PbBe2P2 (P-3m1)

This crystal was built from MgBe2P2 (P-3m1) by replacing Mg by Pb.

Method
We optimised the atoms and lattice with plane-wave r2SCAN in VASP, keeping the symmetry. For comparison we relaxed it with PBEsol (ABINIT), the machine-learned potential PET-MAD-S 1.6 and LAK (VASP).

Computing times, on virtual CPUs of a shared Intel Xeon server
Method | k-points | One run
r2SCAN (VASP) | 12×12×6 | not given
r2SCAN (GPAW) | 12×12×6 | 3.5 min on 2 CPUs
PBEsol (ABINIT) | 12×12×6 | not given
LAK (VASP) | 12×12×6 | not given
HSEsol (VASP) | 7×7×4 | not given
PET-MAD-S 1.6 | n/a | under 1 s on 1 CPU
One run is the wall time to compute the 5-atom cell from scratch, at fixed geometry with those k-points, plus any analysis of its bands, orbitals and charges, which differs between methods.

The formation energy's elemental references include orthorhombic P. The density of states is a broadened average over interpolated bands, and can be 20% or more from the value at the Fermi level itself.

Structure
The crystal is trigonal, P-3m1 (No. 164), with a = 3.741 Å, c = 7.070 Å. Its sites are Be 2d (2/3, 1/3, 0.381); Pb 1a (0, 0, 0); P 2d (1/3, 2/3, 0.298).

Properties
Property | Method and value
Formation energy (eV/atom) | r2SCAN gives −0.173, PBEsol gives −0.133, PET-MAD-S 1.6 gives −0.200, LAK gives −0.116
Volume per atom (Å³) | r2SCAN gives 17.14, PBEsol gives 16.68, PET-MAD-S 1.6 gives 17.10, LAK gives 17.64
Bulk modulus (GPa) | PET-MAD-S 1.6 gives 72
Density of states at E_F (states/eV per atom) | r2SCAN gives 0.13, PBEsol gives 0.19, LAK gives 0.12

It has no band gap in r2SCAN, and the states at the Fermi level are mainly P p and Pb p.

Stability
At 0 K, PET-MAD-S 1.6 finds no imaginary vibration in a supercell of 20 atoms.